Crystal record: Co2RhAg2Al5 (Amm2)

Co2RhAg2Al5 was derived from Co2PtNi2Al5 (Amm2; itself made from NiAl by substitution) by replacing Pt by Rh, then replacing Ni by Ag.

How was it computed?
We optimised the atoms and lattice with plane-wave r2SCAN in VASP, keeping the symmetry. For comparison we relaxed it with PBEsol (VASP) and the machine-learned potential MACE-MPA-0.

Computing times, on virtual CPUs of a shared Intel Xeon server
Method | k-points | One run
r2SCAN (VASP) | 11×8×8 | 3.3 min on 8 CPUs
PBEsol (VASP) | 11×8×8 | 2.6 min on 2 CPUs
SCAN (VASP) | 11×8×8 | 11 min on 4 CPUs
MACE-MPA-0 | n/a | under 1 s on 1 CPU
One run is the wall time to compute the 10-atom cell from scratch, at fixed geometry with those k-points, plus any analysis of its bands, orbitals and charges, which differs between methods.

A machine-learned potential finds that this structure, once disturbed, distorts and gains at least 23 meV per atom. The properties listed below are for a state with no moment on Co. The density of states is a broadened average over interpolated bands, and can be 20% or more from the value at the Fermi level itself.

Where are the atoms?
The crystal is orthorhombic (Amm2). Its primitive cell in extended XYZ format, in Å:
10
Lattice="0 -2.7837 0 0 0 4.1177 -12.544 0 -2.0588" pbc="T T T"
Al -9.093 -1.392 2.059
Al -7.111 -1.392 0
Al -5.112 -1.392 2.059
Al -3.058 -1.392 0
Al -0.821 -1.392 2.059
Co -7.092 0 2.059
Co -5.1 0 0
Ag -12.127 0 2.059
Ag -10.24 0 0
Rh -2.966 0 2.059

What does the calculation predict?
Property | r2SCAN | PBEsol | MACE-MPA-0
Formation energy (eV/atom) | −0.412 | −0.447 | −0.438
Volume per atom (Å³) | 14.38 | 14.00 | 14.23
Density of states within 0.4 eV of E_F (states/eV per atom) | 0.32 | 0.39 | n/a

It has no band gap in r2SCAN.

What is known of its stability?
At 0 K, MACE-MPA-0 finds it unstable against strain.